Relaxed structures: LaNiBN

Biaxial strain was applied to LaNiBN in the (110) plane. Positive strain is tensile. The atoms and the rest of the lattice relaxed, so that the only stress is the imposed one.

LaNiBN (P4/nmm), +0.8% biaxial strain in the (110) plane, relaxed in PBEsol:
{"group": "Cmme", "cell": {"a": 5.208, "b": 5.281, "c": 7.428}, "sites": [["B", "4g", 0, 0.25, 0.3584], ["La", "4g", 0, 0.25, 0.824], ["N", "4g", 0, 0.25, 0.1632], ["Ni", "4b", 0.25, 0, 0.5]]}

LaNiBN (P4/nmm), +0.8% biaxial strain in the (110) plane, relaxed in r2SCAN:
{"group": "Cmme", "cell": {"a": 5.249, "b": 5.321, "c": 7.512}, "sites": [["B", "4g", 0, 0.25, 0.3569], ["La", "4g", 0, 0.25, 0.8232], ["N", "4g", 0, 0.25, 0.1641], ["Ni", "4b", 0.25, 0, 0.5]]}

LaNiBN (P4/nmm), +1.6% biaxial strain in the (110) plane, relaxed in PBEsol:
{"group": "Cmme", "cell": {"a": 5.181, "b": 5.323, "c": 7.487}, "sites": [["B", "4g", 0, 0.25, 0.3575], ["La", "4g", 0, 0.25, 0.8241], ["N", "4g", 0, 0.25, 0.1635], ["Ni", "4b", 0.25, 0, 0.5]]}

LaNiBN (P4/nmm), +1.6% biaxial strain in the (110) plane, relaxed in r2SCAN:
{"group": "Cmme", "cell": {"a": 5.222, "b": 5.363, "c": 7.572}, "sites": [["B", "4g", 0, 0.25, 0.3559], ["La", "4g", 0, 0.25, 0.8232], ["N", "4g", 0, 0.25, 0.1644], ["Ni", "4b", 0.25, 0, 0.5]]}

LaNiBN (P4/nmm), +2.4% biaxial strain in the (110) plane, relaxed in PBEsol:
{"group": "Cmme", "cell": {"a": 5.156, "b": 5.365, "c": 7.546}, "sites": [["B", "4g", 0, 0.25, 0.3568], ["La", "4g", 0, 0.25, 0.8241], ["N", "4g", 0, 0.25, 0.164], ["Ni", "4b", 0.25, 0, 0.5]]}

LaNiBN (P4/nmm), +2.4% biaxial strain in the (110) plane, relaxed in r2SCAN:
{"group": "Cmme", "cell": {"a": 5.196, "b": 5.406, "c": 7.632}, "sites": [["B", "4g", 0, 0.25, 0.355], ["La", "4g", 0, 0.25, 0.8231], ["N", "4g", 0, 0.25, 0.1648], ["Ni", "4b", 0.25, 0, 0.5]]}

LaNiBN (P4/nmm), +2.4% biaxial strain in the (110) plane, other dimensions held, relaxed in PBEsol:
{"group": "Cmme", "cell": {"a": 5.239, "b": 5.365, "c": 7.546}, "sites": [["B", "4g", 0, 0.25, 0.3569], ["La", "4g", 0, 0.25, 0.8238], ["N", "4g", 0, 0.25, 0.1643], ["Ni", "4b", 0.25, 0, 0.5]]}

LaNiBN (P4/nmm), +2.4% biaxial strain in the (110) plane, other dimensions held, relaxed in r2SCAN:
{"group": "Cmme", "cell": {"a": 5.279, "b": 5.406, "c": 7.632}, "sites": [["B", "4g", 0, 0.25, 0.355], ["La", "4g", 0, 0.25, 0.8227], ["N", "4g", 0, 0.25, 0.165], ["Ni", "4b", 0.25, 0, 0.5]]}
